Relaxed structures: TiNiCu2Al8

Biaxial strain was applied to TiNiCu2Al8 in the (110) plane. Positive strain is tensile. The atoms and the rest of the lattice relaxed, so that the only stress is the imposed one.

TiNiCu2Al8 (P422), -2.4% biaxial strain in the (110) plane, relaxed in PBEsol (VASP):
{"group": "C222", "cell": {"a": 8.354, "b": 8.783, "c": 4.826}, "sites": [["Al", "8l", 0.0882, 0.2464, 0.2585], ["Al", "8l", 0.2472, 0.0955, 0.7265], ["Cu", "2a", 0, 0, 0], ["Cu", "2d", 0, 0, 0.5], ["Ni", "2c", 0, 0.5, 0.5], ["Ti", "2b", 0, 0.5, 0]]}

TiNiCu2Al8 (P422), -1.2% biaxial strain in the (110) plane, relaxed in PBEsol (VASP):
{"group": "C222", "cell": {"a": 8.457, "b": 8.675, "c": 4.885}, "sites": [["Al", "8l", 0.0894, 0.2467, 0.2632], ["Al", "8l", 0.2471, 0.0932, 0.7286], ["Cu", "2a", 0, 0, 0], ["Cu", "2d", 0, 0, 0.5], ["Ni", "2c", 0, 0.5, 0.5], ["Ti", "2b", 0, 0.5, 0]]}

TiNiCu2Al8 (P422), +1.2% biaxial strain in the (110) plane, relaxed in PBEsol (VASP):
{"group": "C222", "cell": {"a": 8.448, "b": 8.662, "c": 5.004}, "sites": [["Al", "8l", 0.0877, 0.2469, 0.2642], ["Al", "8l", 0.2473, 0.0916, 0.7278], ["Cu", "2a", 0, 0, 0], ["Cu", "2d", 0, 0, 0.5], ["Ni", "2c", 0, 0.5, 0.5], ["Ti", "2b", 0, 0.5, 0]]}

TiNiCu2Al8 (P422), +2.4% biaxial strain in the (110) plane, relaxed in PBEsol (VASP):
{"group": "C222", "cell": {"a": 8.356, "b": 8.765, "c": 5.063}, "sites": [["Al", "8l", 0.0848, 0.2467, 0.261], ["Al", "8l", 0.2476, 0.0923, 0.7247], ["Cu", "2a", 0, 0, 0], ["Cu", "2d", 0, 0, 0.5], ["Ni", "2c", 0, 0.5, 0.5], ["Ti", "2b", 0, 0.5, 0]]}

TiNiCu2Al8 (P422), +2.4% biaxial strain in the (110) plane, other dimensions held, relaxed in PBEsol (VASP):
{"group": "C222", "cell": {"a": 8.56, "b": 8.765, "c": 5.063}, "sites": [["Al", "8l", 0.0872, 0.2472, 0.2649], ["Al", "8l", 0.2477, 0.091, 0.727], ["Cu", "2a", 0, 0, 0], ["Cu", "2d", 0, 0, 0.5], ["Ni", "2c", 0, 0.5, 0.5], ["Ti", "2b", 0, 0.5, 0]]}
